Pt3S4Te2 (C2/m)

The starting structure is that of PtS2 (P-3m1), with 1/3 of the S replaced by Te in one ordered arrangement.

How was it computed?
Structure relaxed by r2SCAN+D3(BJ) in our DFT code. Also run on that structure: the hybrid HISS (our DFT code). Relaxed separately: the hybrid HSE06+D3(BJ) (our DFT code) and rVV10 (our DFT code).

Computing times, on virtual CPUs of a shared AMD EPYC server
Method | k-points | One run
r2SCAN+D3(BJ) (our DFT code) | 6×6×6 | 1.8 min on 1 CPU
r2SCAN+D3(BJ) (VASP) | 6×6×6 | not given
rVV10 (our DFT code) | 6×6×6 | 55 s on 1 CPU
MS-B86bl (VASP) | 6×6×6 | not given
r2SCAN+rVV10 (VASP) | 6×6×6 | not given
HISS (our DFT code) | 3×3×3 | 75 s on 1 CPU
HSE06+D3(BJ) (our DFT code) | 3×3×3 | 68 s on 1 CPU
One run is the wall time to compute the 9-atom cell from scratch, at fixed geometry with those k-points, plus any analysis of its bands, orbitals and charges, which differs between methods. Semilocal runs correct the energies, forces and stresses of HSE06+D3(BJ) (our DFT code) for a coarse k-mesh, and a single run's time leaves them out.

Spin-orbit coupling is left out of the properties listed below, though the crystal holds Pt and Te. The formation energy's elemental references include the S8 molecule. HSE06+D3(BJ) (our DFT code): In tests on layered crystals, this functional made a layer's own lattice about 1% too small, and put the layers about 3% too close. HISS is a doubly range-separated hybrid on PBE, with exact exchange only at middle range. The HSE06+D3(BJ) k-mesh is coarse, which can put its gap about 0.05 eV off. The density of states is a broadened average over interpolated bands, and can be 20% or more from the value at the Fermi level itself. A review of the runs doubts the band gap from r2SCAN+rVV10 (VASP), as the k-points may have missed a band edge, or a crossing of bands.

Where are the atoms?
The crystal is monoclinic (C2/m). Its primitive cell in POSCAR format:
Pt3S4Te2
1.0
3.1848 -5.539 0.1165
3.1848 5.539 0.1165
0.1857 0 5.5893
S Te Pt
4 2 3
Direct
0.9788 0.654 0.2113
0.0212 0.346 0.7887
0.654 0.9788 0.2113
0.346 0.0212 0.7887
0.6745 0.6745 0.7308
0.3255 0.3255 0.2692
0 0 0
0.3262 0.6738 0
0.6738 0.3262 0

What does the calculation predict?
Property | Method and value
Band gap (eV) | r2SCAN+D3(BJ) gives 0.21, HSE06+D3(BJ) gives 0.00, rVV10 gives 0.00, HISS gives 0.71
Formation energy (eV/atom) | r2SCAN+D3(BJ) gives −0.442, HSE06+D3(BJ) gives −0.463, rVV10 gives −0.384
Volume per atom (Å³) | r2SCAN+D3(BJ) gives 21.88, HSE06+D3(BJ) gives 19.65, rVV10 gives 22.20
Bulk modulus (GPa) | rVV10 gives 45
Density of states within 0.4 eV of E_F (states/eV per atom) | rVV10 gives 0.27
Shear modulus (GPa) | rVV10 gives 26

What is known of its stability?
At 0 K, r2SCAN+D3(BJ) finds no imaginary vibration at the zone centre.